Relaxed structures: CaPtAs

One point defect at a time was put into CaPtAs: Ca vacancy (site 2 of 2); Pt-on-As antisite (site 2 of 2). The perfect cell has 36 atoms. Its lattice was held, and the atoms relaxed.

CaPtAs (P-6m2), relaxed in r2SCAN:
{"group": "P-6m2", "cell": {"a": 4.201, "c": 12.657}, "sites": [["As", "1f", "2/3", "1/3", 0.5], ["As", "2h", "1/3", "2/3", 0.1645], ["Ca", "1a", 0, 0, 0], ["Ca", "2g", 0, 0, 0.3339], ["Pt", "1d", "1/3", "2/3", 0.5], ["Pt", "2i", "2/3", "1/3", 0.1674]]}

CaPtAs (P-6m2), relaxed in PBEsol:
{"group": "P-6m2", "cell": {"a": 4.191, "c": 12.416}, "sites": [["As", "1f", "2/3", "1/3", 0.5], ["As", "2h", "1/3", "2/3", 0.1624], ["Ca", "1a", 0, 0, 0], ["Ca", "2g", 0, 0, 0.3335], ["Pt", "1d", "1/3", "2/3", 0.5], ["Pt", "2i", "2/3", "1/3", 0.1679]]}

A neutral Ca vacancy (site 2 of 2) in CaPtAs (P-6m2), 36-atom cell, relaxed in r2SCAN:
{"group": "P3m1", "cell": {"a": 8.401, "c": 12.657}, "sites": [["As", "1b", "1/3", "2/3", 0.4952], ["As", "1c", "2/3", "1/3", 0.1658], ["As", "1c", "2/3", "1/3", 0.8363], ["As", "3d", 0.166, 0.332, 0.1662], ["As", "3d", 0.1667, 0.3334, 0.8381], ["As", "3d", 0.3315, 0.1657, 0.4974], ["Ca", "1a", 0, 0, 0.0029], ["Ca", "1a", 0, 0, 0.6643], ["Ca", "3d", 0.0008, 0.5004, 0.6652], ["Ca", "3d", 0.5001, 0.0002, 0.3332], ["Ca", "3d", 0.5006, 0.0011, 0.0014], ["Pt", "1b", "1/3", "2/3", 0.1666], ["Pt", "1b", "1/3", "2/3", 0.8323], ["Pt", "1c", "2/3", "1/3", 0.4992], ["Pt", "3d", 0.1672, 0.3343, 0.5027], ["Pt", "3d", 0.333, 0.1665, 0.832], ["Pt", "3d", 0.3341, 0.167, 0.1651]]}

A neutral Ca vacancy (site 2 of 2) in CaPtAs (P-6m2), 36-atom cell, relaxed in PBEsol:
{"group": "P3m1", "cell": {"a": 8.383, "c": 12.416}, "sites": [["As", "1b", "1/3", "2/3", 0.4958], ["As", "1c", "2/3", "1/3", 0.1629], ["As", "1c", "2/3", "1/3", 0.8388], ["As", "3d", 0.1657, 0.3314, 0.1664], ["As", "3d", 0.1665, 0.3331, 0.8387], ["As", "3d", 0.331, 0.1655, 0.4962], ["Ca", "1a", 0, 0, 0.003], ["Ca", "1a", 0, 0, 0.6642], ["Ca", "3d", 0, 0.5, 0.0014], ["Ca", "3d", 0.0003, 0.5002, 0.6655], ["Ca", "3d", 0.5, 0.0001, 0.3329], ["Pt", "1b", "1/3", "2/3", 0.167], ["Pt", "1b", "1/3", "2/3", 0.8321], ["Pt", "1c", "2/3", "1/3", 0.4992], ["Pt", "3d", 0.1672, 0.3345, 0.502], ["Pt", "3d", 0.3333, 0.1667, 0.8318], ["Pt", "3d", 0.3344, 0.1672, 0.1661]]}

A neutral Pt-on-As antisite (site 2 of 2) in CaPtAs (P-6m2), 36-atom cell, relaxed in r2SCAN:
{"group": "P3m1", "cell": {"a": 8.401, "c": 12.657}, "sites": [["As", "1a", 0, 0, 0.8337], ["As", "1c", "2/3", "1/3", 0.4933], ["As", "3d", 0.1667, 0.3334, 0.5004], ["As", "3d", 0.5011, 0.0022, 0.8387], ["As", "3d", 0.5031, 0.0061, 0.159], ["Ca", "1b", "1/3", "2/3", 0.3363], ["Ca", "1b", "1/3", "2/3", 0.6675], ["Ca", "1b", "1/3", "2/3", 0.9978], ["Ca", "3d", 0.3235, 0.1618, 0.0029], ["Ca", "3d", 0.3302, 0.1651, 0.3315], ["Ca", "3d", 0.3339, 0.167, 0.6655], ["Pt", "1a", 0, 0, 0.1724], ["Pt", "1a", 0, 0, 0.4945], ["Pt", "1c", "2/3", "1/3", 0.1677], ["Pt", "1c", "2/3", "1/3", 0.8327], ["Pt", "3d", 0.0005, 0.5002, 0.5006], ["Pt", "3d", 0.1677, 0.3354, 0.8335], ["Pt", "3d", 0.1769, 0.3539, 0.1693]]}

A neutral Pt-on-As antisite (site 2 of 2) in CaPtAs (P-6m2), 36-atom cell, relaxed in PBEsol:
{"group": "P3m1", "cell": {"a": 8.383, "c": 12.416}, "sites": [["As", "1a", 0, 0, 0.8325], ["As", "1c", "2/3", "1/3", 0.4918], ["As", "3d", 0.1668, 0.3336, 0.5007], ["As", "3d", 0.5013, 0.0027, 0.8416], ["As", "3d", 0.5028, 0.0056, 0.154], ["Ca", "1b", "1/3", "2/3", 0.335], ["Ca", "1b", "1/3", "2/3", 0.6687], ["Ca", "1b", "1/3", "2/3", 0.998], ["Ca", "3d", 0.3194, 0.1597, 0.0031], ["Ca", "3d", 0.3316, 0.1658, 0.3311], ["Ca", "3d", 0.3342, 0.1671, 0.666], ["Pt", "1a", 0, 0, 0.1766], ["Pt", "1a", 0, 0, 0.4931], ["Pt", "1c", "2/3", "1/3", 0.1675], ["Pt", "1c", "2/3", "1/3", 0.8331], ["Pt", "3d", 0.0003, 0.5002, 0.5014], ["Pt", "3d", 0.1679, 0.3358, 0.8327], ["Pt", "3d", 0.1764, 0.3527, 0.1707]]}
